Relaxed structures: Pb4F7I

One point defect at a time was put into Pb4F7I: Pb vacancy (11-fold site); I-on-Pb antisite (8-fold site). The perfect cell has 24 atoms. Its lattice was held, and the atoms relaxed.

Pb4F7I (Cmcm), relaxed in HSE06:
{"group": "Cmcm", "cell": {"a": 6.14, "b": 25.402, "c": 6.017}, "sites": [["F", "4c", 0, 0.0617, 0.25], ["F", "8e", 0.2275, 0.5, 0], ["F", "16h", 0.2299, 0.3796, 0.0169], ["I", "4c", 0, 0.2493, 0.75], ["Pb", "4c", 0, 0.0452, 0.75], ["Pb", "4c", 0, 0.1507, 0.25], ["Pb", "4c", 0, 0.3272, 0.25], ["Pb", "4c", 0, 0.4413, 0.75]]}

A neutral Pb vacancy (11-fold site) in Pb4F7I (Cmcm), 24-atom cell, relaxed in HSE06 (doubtful: the cell's symmetry or starting geometry may have kept it from a lower structure):
23
Lattice="0 0 -6.0167 -6.1403 0 0 -3.0701 12.7008 0" pbc="T T T"
Pb -3.07 4.19 -4.513
I -6.14 5.76 -4.513
Pb -3.07 9.029 -4.513
F -3.07 11.203 -4.513
Pb -6.14 11.408 -4.513
F -7.481 9.702 -2.96
F -4.799 9.702 -2.96
F -4.272 0.189 -2.787
F -1.868 0.189 -2.787
F -4.272 2.829 -2.814
F -1.868 2.829 -2.814
F -6.14 1.512 -1.504
Pb -3.07 1.474 -1.504
Pb -6.14 3.713 -1.504
I -3.07 6.226 -1.504
Pb -6.14 8.465 -1.504
Pb -3.07 11.955 -1.504
F -4.272 0.189 -0.222
F -1.868 0.189 -0.222
F -4.272 2.829 -0.194
F -1.868 2.829 -0.194
F -7.481 9.702 -0.049
F -4.799 9.702 -0.049

A neutral Pb vacancy (11-fold site) in Pb4F7I (Cmcm), 24-atom cell, relaxed in PBEsol (doubtful: the cell's symmetry or starting geometry may have kept it from a lower structure):
23
Lattice="0 0 -5.9741 -6.0544 0 0 -3.0272 12.3584 0" pbc="T T T"
Pb -3.027 4.177 -4.481
I -6.054 5.785 -4.481
Pb -3.027 8.685 -4.481
F -3.027 10.875 -4.481
Pb -6.054 11.045 -4.481
F -7.394 9.395 -2.925
F -4.715 9.395 -2.925
F -4.237 0.148 -2.8
F -1.818 0.148 -2.8
F -4.235 2.828 -2.834
F -1.819 2.828 -2.834
Pb -3.027 1.437 -1.494
F -6.054 1.488 -1.494
Pb -6.054 3.692 -1.494
I -3.027 6.1 -1.494
Pb -6.054 8.12 -1.494
Pb -3.027 11.535 -1.494
F -4.237 0.148 -0.187
F -1.818 0.148 -0.187
F -4.235 2.828 -0.153
F -1.819 2.828 -0.153
F -7.394 9.395 -0.063
F -4.715 9.395 -0.063

A neutral Pb vacancy (11-fold site) in Pb4F7I (Cmcm), 24-atom cell, relaxed in r2SCAN (doubtful: the cell's symmetry or starting geometry may have kept it from a lower structure):
23
Lattice="0 0 -6.0169 -6.0946 0 0 -3.0473 12.4827 0" pbc="T T T"
Pb -3.047 4.152 -4.513
I -6.095 5.794 -4.513
Pb -3.047 8.824 -4.513
F -3.047 11.008 -4.513
Pb -6.095 11.189 -4.513
F -7.44 9.532 -2.948
F -4.749 9.532 -2.948
F -4.257 0.156 -2.801
F -1.838 0.156 -2.801
F -4.254 2.812 -2.835
F -1.84 2.812 -2.835
Pb -3.047 1.437 -1.504
F -6.095 1.481 -1.504
Pb -6.095 3.682 -1.504
I -3.047 6.157 -1.504
Pb -6.095 8.271 -1.504
Pb -3.047 11.663 -1.504
F -4.257 0.156 -0.207
F -1.838 0.156 -0.207
F -4.254 2.812 -0.174
F -1.84 2.812 -0.174
F -7.44 9.532 -0.061
F -4.749 9.532 -0.061

A neutral Pb vacancy (11-fold site) in Pb4F7I (Cmcm), 24-atom cell, relaxed in r2SCAN+rVV10 (doubtful: the cell's symmetry or starting geometry may have kept it from a lower structure):
23
Lattice="0 0 -5.9985 -6.0429 0 0 -3.0215 12.2994 0" pbc="T T T"
Pb -3.021 4.124 -4.499
I -6.043 5.788 -4.499
Pb -3.021 8.65 -4.499
F -3.021 10.838 -4.499
Pb -6.043 11.014 -4.499
F -7.388 9.377 -2.928
F -4.698 9.377 -2.928
F -4.228 0.147 -2.799
F -1.815 0.147 -2.799
F -4.225 2.791 -2.835
F -1.818 2.791 -2.835
Pb -3.021 1.417 -1.5
F -6.043 1.468 -1.5
Pb -6.043 3.662 -1.5
I -3.021 6.078 -1.5
Pb -6.043 8.103 -1.5
Pb -3.021 11.44 -1.5
F -4.228 0.147 -0.201
F -1.815 0.147 -0.201
F -4.225 2.791 -0.164
F -1.818 2.791 -0.164
F -7.388 9.377 -0.071
F -4.698 9.377 -0.071

A neutral I-on-Pb antisite (8-fold site) in Pb4F7I (Cmcm), 24-atom cell, spin-polarized, relaxed in HSE06 (doubtful: the cell's symmetry or starting geometry may have kept it from a lower structure):
24
Lattice="0 0 -6.0167 -6.1403 0 0 -3.0701 12.7008 0" pbc="T T T"
F -4.479 3.073 -5.911
F -1.662 3.073 -5.911
Pb -6.14 1.172 -4.513
Pb -3.07 4.407 -4.513
I -6.14 6.349 -4.513
Pb -3.07 8.853 -4.513
F -3.07 11.111 -4.513
I -6.14 11.235 -4.513
F -4.479 3.073 -3.114
F -1.662 3.073 -3.114
F -4.493 0.02 -2.987
F -1.647 0.02 -2.987
F -7.588 9.607 -2.869
F -4.693 9.607 -2.869
Pb -3.07 1.519 -1.504
F -6.14 1.622 -1.504
Pb -6.14 3.852 -1.504
I -3.07 6.343 -1.504
Pb -6.14 8.278 -1.504
Pb -3.07 11.463 -1.504
F -7.588 9.607 -0.139
F -4.693 9.607 -0.139
F -4.493 0.02 -0.022
F -1.647 0.02 -0.022

A neutral I-on-Pb antisite (8-fold site) in Pb4F7I (Cmcm), 24-atom cell, spin-polarized, relaxed in PBEsol (doubtful: the cell's symmetry or starting geometry may have kept it from a lower structure):
24
Lattice="0 0 -5.9741 -6.0544 0 0 -3.0272 12.3584 0" pbc="T T T"
F -4.433 3.032 -5.854
F -1.621 3.032 -5.854
Pb -6.054 1.189 -4.481
Pb -3.027 4.37 -4.481
I -6.054 6.187 -4.481
Pb -3.027 8.533 -4.481
F -3.027 10.8 -4.481
I -6.054 10.878 -4.481
F -4.433 3.032 -3.107
F -1.621 3.032 -3.107
F -4.428 0.032 -2.955
F -1.626 0.032 -2.955
F -7.496 9.299 -2.833
F -4.613 9.299 -2.833
Pb -3.027 1.498 -1.494
F -6.054 1.59 -1.494
Pb -6.054 3.828 -1.494
I -3.027 6.164 -1.494
Pb -6.054 7.96 -1.494
Pb -3.027 11.137 -1.494
F -7.496 9.299 -0.154
F -4.613 9.299 -0.154
F -4.428 0.032 -0.032
F -1.626 0.032 -0.032

A neutral I-on-Pb antisite (8-fold site) in Pb4F7I (Cmcm), 24-atom cell, spin-polarized, relaxed in r2SCAN (doubtful: the cell's symmetry or starting geometry may have kept it from a lower structure):
24
Lattice="0 0 -6.0169 -6.0946 0 0 -3.0473 12.4827 0" pbc="T T T"
F -4.463 3.028 -5.894
F -1.631 3.028 -5.894
Pb -6.095 1.19 -4.513
Pb -3.047 4.357 -4.513
I -6.095 6.254 -4.513
Pb -3.047 8.662 -4.513
F -3.047 10.927 -4.513
I -6.095 11.02 -4.513
F -4.463 3.028 -3.131
F -1.631 3.028 -3.131
F -4.458 0.032 -2.975
F -1.637 0.032 -2.975
F -7.549 9.424 -2.853
F -4.64 9.424 -2.853
Pb -3.047 1.496 -1.504
F -6.095 1.588 -1.504
Pb -6.095 3.822 -1.504
I -3.047 6.215 -1.504
Pb -6.095 8.101 -1.504
Pb -3.047 11.259 -1.504
F -7.549 9.424 -0.156
F -4.64 9.424 -0.156
F -4.458 0.032 -0.033
F -1.637 0.032 -0.033

A neutral I-on-Pb antisite (8-fold site) in Pb4F7I (Cmcm), 24-atom cell, spin-polarized, relaxed in r2SCAN+rVV10 (doubtful: the cell's symmetry or starting geometry may have kept it from a lower structure):
24
Lattice="0 0 -5.9985 -6.0429 0 0 -3.0215 12.2994 0" pbc="T T T"
F -4.436 3.001 -5.865
F -1.607 3.001 -5.865
Pb -6.043 1.205 -4.499
Pb -3.021 4.33 -4.499
I -6.043 6.168 -4.499
Pb -3.021 8.495 -4.499
F -3.021 10.754 -4.499
I -6.043 10.852 -4.499
F -4.436 3.001 -3.133
F -1.607 3.001 -3.133
F -4.414 0.033 -2.965
F -1.629 0.033 -2.965
F -7.493 9.266 -2.836
F -4.592 9.266 -2.836
Pb -3.021 1.482 -1.5
F -6.043 1.577 -1.5
Pb -6.043 3.806 -1.5
I -3.021 6.11 -1.5
Pb -6.043 7.947 -1.5
Pb -3.021 11.069 -1.5
F -7.493 9.266 -0.163
F -4.592 9.266 -0.163
F -4.414 0.033 -0.034
F -1.629 0.033 -0.034
